Relaxed structures: Ga2AlP2As

One point defect at a time was put into Ga2AlP2As: Al vacancy (next to 2 As and 2 P); Ga vacancy (site 4 of 4); O interstitial. The perfect cell has 24 atoms. Its lattice was held, and the atoms relaxed.

Ga2AlP2As (Pmm2), relaxed in PBEsol:
{"group": "Pmm2", "cell": {"a": 3.906, "b": 3.906, "c": 16.545}, "sites": [["Al", "1a", 0, 0, 0.0021], ["Al", "1d", 0.5, 0.5, 0.5018], ["As", "1b", 0, 0.5, 0.4143], ["As", "1b", 0, 0.5, 0.7521], ["Ga", "1a", 0, 0, 0.327], ["Ga", "1a", 0, 0, 0.665], ["Ga", "1d", 0.5, 0.5, 0.1649], ["Ga", "1d", 0.5, 0.5, 0.8393], ["P", "1b", 0, 0.5, 0.0835], ["P", "1c", 0.5, 0, 0.246], ["P", "1c", 0.5, 0, 0.5835], ["P", "1c", 0.5, 0, 0.9206]]}

A neutral Al vacancy (next to 2 As and 2 P) in Ga2AlP2As (Pmm2), 24-atom cell, relaxed in PBEsol:
23
Lattice="-3.9056 3.9055 0 3.9056 3.9055 0 0 -3.9055 -16.5449" pbc="T T T"
P 0 -1.953 -15.208
P 0 1.953 -15.208
Ga -1.953 1.953 -13.838
Ga 1.953 1.953 -13.836
As -1.953 -0.001 -12.375
As 1.953 0.001 -12.375
Ga 0 0 -10.865
Ga 0 3.906 -10.865
P -0.007 -1.953 -9.55
P 0.007 1.953 -9.55
Al 1.953 1.953 -8.223
As -1.953 3.702 -7.005
As 1.953 4.109 -7.005
Ga 0 0 -5.528
Ga 0 3.905 -5.528
P 0.023 1.953 -4.141
P -0.023 5.858 -4.141
Ga -1.953 1.953 -2.799
Ga 1.953 1.953 -2.765
P -1.953 3.899 -1.406
P 1.953 3.912 -1.406
Al 0 0 -0.038
Al 0 3.906 -0.038

A neutral Al vacancy (next to 2 As and 2 P) in Ga2AlP2As (Pmm2), 24-atom cell, relaxed in r2SCAN:
23
Lattice="-3.9121 3.9123 0 3.9121 3.9123 0 0 -3.9123 -16.5776" pbc="T T T"
P -0.006 -1.956 -15.254
P 0.006 1.956 -15.254
Ga -1.956 1.956 -13.907
Ga 1.956 1.956 -13.879
As -1.956 0.013 -12.446
As 1.956 -0.013 -12.446
Ga 0 0 -10.948
Ga 0 3.912 -10.948
P -0.086 -1.956 -9.655
P 0.086 1.956 -9.655
Al 1.956 1.956 -8.242
As -1.956 3.796 -6.931
As 1.956 4.029 -6.931
Ga 0 0 -5.484
Ga 0 3.912 -5.484
P 0.013 1.956 -4.103
P -0.013 5.868 -4.103
Ga -1.956 1.956 -2.763
Ga 1.956 1.956 -2.75
P -1.956 3.911 -1.389
P 1.956 3.913 -1.389
Al 0 0 -0.036
Al 0 3.912 -0.036

A neutral Ga vacancy (site 4 of 4) in Ga2AlP2As (Pmm2), 24-atom cell, spin-polarized, relaxed in PBEsol:
23
Lattice="-3.9056 3.9055 0 3.9056 3.9055 0 0 -3.9055 -16.5449" pbc="T T T"
P 0.012 -1.953 -15.299
P -0.012 1.953 -15.299
Ga 1.953 1.953 -13.96
Ga -1.953 1.953 -13.941
As -1.953 -0.004 -12.47
As 1.953 0.004 -12.47
Ga 0 0 -11.009
Ga 0 3.905 -11.009
P 0.001 -1.953 -9.635
P -0.001 1.953 -9.635
Al -1.953 1.953 -8.256
Al 1.953 1.953 -8.258
As -1.953 3.911 -6.785
As 1.953 3.9 -6.785
Ga 0 0 -5.272
Ga 0 3.906 -5.272
P -0.011 1.953 -3.954
P 0.011 5.858 -3.954
Ga 1.953 1.953 -2.656
P -1.953 3.813 -1.506
P 1.953 3.998 -1.506
Al 0 0 -0.167
Al 0 3.906 -0.167

A neutral O interstitial in Ga2AlP2As (Pmm2), 24-atom cell, relaxed in PBEsol:
25
Lattice="-3.9056 3.9055 0 3.9056 3.9055 0 0 -3.9055 -16.5449" pbc="T T T"
P 0.006 -1.95 -15.3
P -0.006 1.956 -15.3
Ga -1.953 1.916 -13.974
Ga 1.953 1.895 -13.979
As -1.953 -0.059 -12.565
As 1.953 -0.063 -12.534
Ga -0.017 -0.108 -11.131
Ga 0.017 3.797 -11.131
P -0.036 -2.073 -9.788
P 0.036 1.833 -9.788
Al -1.953 1.762 -8.541
Al 1.953 1.519 -8.406
O 1.953 2.416 -6.945
As -1.953 3.523 -6.878
As 1.953 4.172 -6.668
Ga 0.09 0.167 -5.384
Ga -0.09 4.072 -5.384
P 0.061 2.098 -4.061
P -0.061 6.003 -4.061
Ga -1.953 2.006 -2.799
Ga 1.953 2.054 -2.681
P -1.953 3.945 -1.433
P 1.953 4.001 -1.387
Al 0.012 0.016 -0.088
Al -0.012 3.921 -0.088

A neutral O interstitial in Ga2AlP2As (Pmm2), 24-atom cell, relaxed in r2SCAN:
25
Lattice="-3.9121 3.9123 0 3.9121 3.9123 0 0 -3.9123 -16.5776" pbc="T T T"
P 0.006 -1.959 -15.327
P -0.006 1.954 -15.327
Ga -1.956 1.915 -13.995
Ga 1.956 1.894 -14.002
As -1.956 -0.067 -12.587
As 1.956 -0.067 -12.556
Ga -0.018 -0.118 -11.153
Ga 0.018 3.794 -11.153
P -0.022 -2.087 -9.806
P 0.022 1.825 -9.806
Al -1.956 1.79 -8.529
Al 1.956 1.542 -8.445
O 1.956 2.466 -7.016
As -1.956 3.574 -6.905
As 1.956 4.191 -6.677
Ga 0.086 0.155 -5.395
Ga -0.086 4.068 -5.395
P 0.058 2.09 -4.068
P -0.058 6.002 -4.068
Ga -1.956 2.006 -2.793
Ga 1.956 2.052 -2.691
P -1.956 3.95 -1.427
P 1.956 3.997 -1.385
Al 0.011 0.011 -0.083
Al -0.011 3.923 -0.083
